Relaxed structures: Mn2Pd3

Films of Mn2Pd3 were cut with (001) or (101) faces. Each has the bulk's composition, and bare surfaces. Indices refer to the conventional cell of the ordered crystal (I4/mmm). On the cubic axes of the simpler crystal in which Mn and Pd aren't told apart, (001) is of the type {100} and (101) is of the type {510}. The in-plane lattice was held at the bulk's, and all atoms relaxed.

Mn2Pd3 (I4/mmm), spin-polarized, not the ground state, relaxed in PBEsol:
{"group": "I4/mmm", "cell": {"a": 3.052, "c": 15.507}, "sites": [["Mn", "4e", 0, 0, 0.3986], ["Pd", "2a", 0, 0, 0], ["Pd", "4e", 0, 0, 0.193]]}

Mn2Pd3 (I4/mmm), spin-polarized, not the ground state, relaxed in r2SCAN+rVV10:
{"group": "I4/mmm", "cell": {"a": 3.047, "c": 15.966}, "sites": [["Mn", "4e", 0, 0, 0.3991], ["Pd", "2a", 0, 0, 0], ["Pd", "4e", 0, 0, 0.1938]]}

The (001) surface of Mn2Pd3 (I4/mmm), 15.5 Å film, spin-polarized, not the ground state, relaxed in r2SCAN:
10
Lattice="3.064 0 0 0 3.064 0 0 0 26.736" pbc="T T F"
Pd 1.532 1.532 6.257
Mn 0 0 7.713
Pd 1.532 1.532 9.346
Mn 0 0 10.957
Pd 1.532 1.532 12.47
Pd 0 0 14.266
Mn 1.532 1.532 15.779
Pd 0 0 17.39
Mn 1.532 1.532 19.023
Pd 0 0 20.479

The (001) surface of Mn2Pd3 (I4/mmm), 15.5 Å film, spin-polarized, not the ground state, relaxed in PBEsol:
10
Lattice="3.0517 0 0 0 3.0517 0 0 0 26.736" pbc="T T F"
Pd 1.526 1.526 6.513
Mn 0 0 7.92
Pd 1.526 1.526 9.487
Mn 0 0 11.053
Pd 1.526 1.526 12.489
Pd 0 0 14.247
Mn 1.526 1.526 15.683
Pd 0 0 17.249
Mn 1.526 1.526 18.816
Pd 0 0 20.223

The (001) surface of Mn2Pd3 (I4/mmm), 15.5 Å film, spin-polarized, not the ground state, relaxed in r2SCAN+rVV10:
10
Lattice="3.0465 0 0 0 3.0465 0 0 0 26.736" pbc="T T F"
Pd 1.523 1.523 6.263
Mn 0 0 7.726
Pd 1.523 1.523 9.356
Mn 0 0 10.962
Pd 1.523 1.523 12.475
Pd 0 0 14.261
Mn 1.523 1.523 15.773
Pd 0 0 17.38
Mn 1.523 1.523 19.01
Pd 0 0 20.473

The (101) surface of Mn2Pd3 (I4/mmm), 9.0 Å film, spin-polarized, not the ground state, relaxed in r2SCAN:
15
Lattice="3.064 0 0 -1.532 8.1504 0 0 0 21.3776" pbc="T T F"
Mn 1.532 1.398 6.627
Pd 1.532 4.503 7.171
Pd 1.532 7.532 7.54
Pd 0 2.506 8.361
Mn 0 5.66 8.848
Mn 1.532 0.546 9.38
Pd 1.532 3.969 10.228
Pd 1.532 6.934 10.689
Pd 0 1.748 11.149
Mn 0 5.171 11.998
Mn 1.532 0.057 12.53
Pd 1.532 3.21 13.016
Pd 1.532 6.335 13.838
Pd 0 1.214 14.207
Mn 0 4.319 14.751

The (101) surface of Mn2Pd3 (I4/mmm), 9.0 Å film, spin-polarized, not the ground state, relaxed in PBEsol:
15
Lattice="3.0517 0 0 -1.5259 7.9029 0 0 0 21.3776" pbc="T T F"
Mn 1.526 1.419 6.663
Pd 1.526 4.403 7.167
Pd 1.526 7.319 7.552
Pd 0 2.463 8.393
Mn 0 5.481 8.855
Mn 1.526 0.531 9.365
Pd 1.526 3.868 10.253
Pd 1.526 6.723 10.689
Pd 0 1.675 11.125
Mn 0 5.012 12.012
Mn 1.526 0.062 12.522
Pd 1.526 3.08 12.985
Pd 1.526 6.127 13.825
Pd 0 1.14 14.211
Mn 0 4.124 14.714

The (101) surface of Mn2Pd3 (I4/mmm), 9.0 Å film, spin-polarized, not the ground state, relaxed in r2SCAN+rVV10:
15
Lattice="3.0465 0 0 -1.5233 8.127 0 0 0 21.3776" pbc="T T F"
Mn 1.523 1.397 6.634
Pd 1.523 4.489 7.177
Pd 1.523 7.503 7.548
Pd 0 2.502 8.375
Mn 0 5.641 8.856
Mn 1.523 0.542 9.38
Pd 1.523 3.956 10.234
Pd 1.523 6.914 10.689
Pd 0 1.744 11.144
Mn 0 5.159 11.998
Mn 1.523 0.059 12.522
Pd 1.523 3.198 13.003
Pd 1.523 6.324 13.829
Pd 0 1.211 14.201
Mn 0 4.303 14.743
